Crystal record: La3YCo2In2 (Cm)

La3YCo2In2 was derived from La2CoIn (Cmcm) by replacing 25% of the La by Y in an ordered pattern.

Method
Structure relaxed by r2SCAN in the program VASP. Also run on that structure: vdW-DF2 (VASP). Relaxed separately: PBEsol (VASP) and the machine-learned potential PET-OMat-S.

Computing times, on virtual CPUs of a shared Intel Xeon server
Method | k-points | One run
r2SCAN (VASP) | 10×6×10 | 7.6 min on 16 CPUs
PBEsol (VASP) | 10×6×10 | 2.8 min on 12 CPUs
vdW-DF2 (VASP) | 10×6×10 | 7.3 min on 4 CPUs
PET-OMat-S | n/a | under 1 s on 1 CPU
One run is the wall time to compute the 8-atom cell from scratch, at fixed geometry with those k-points, plus any analysis of its bands, orbitals and charges, which differs between methods.

The properties listed below are for a state with no moment on Co. vdW-DF2 is the second nonlocal van der Waals functional, made for molecules. The density of states is a broadened average over interpolated bands, and can be 20% or more from the value at the Fermi level itself.

Structure
data_La3YCo2In2
_symmetry_space_group_name_H-M 'Cm'
_symmetry_Int_Tables_number 8
_cell_length_a 15.383
_cell_length_b 3.802
_cell_length_c 7.272
_cell_angle_alpha 90
_cell_angle_beta 95.05
_cell_angle_gamma 90
loop_
_atom_site_label
_atom_site_fract_x
_atom_site_fract_y
_atom_site_fract_z
Co1 0.6747 0 0.2632
Co2 0.3233 0 0.7466
In1 0.4995 0 0.2769
In2 0.496 0 0.7178
Y1 0.8548 0 0.4709
La1 0.1516 0 0.5278
La2 0.143 0 0.0323
La3 0.8571 0 0.9645

Properties
Formation energy (eV/atom): r2SCAN gives −0.282, PBEsol gives −0.290, PET-OMat-S gives −0.299
Volume per atom (Å³): r2SCAN gives 26.48, PBEsol gives 25.07, PET-OMat-S gives 26.66
Bulk modulus (GPa): PET-OMat-S gives 45
Density of states within 0.4 eV of E_F (states/eV per atom): r2SCAN gives 0.67, PBEsol gives 0.77, vdW-DF2 gives 0.76

It has no band gap in r2SCAN.

Stability
At 0 K, PET-OMat-S finds no imaginary vibration in a supercell of 16 atoms. Its r2SCAN energy of mixing from La2CoIn and Y2CoIn in the Cmcm structure is −5 meV/atom.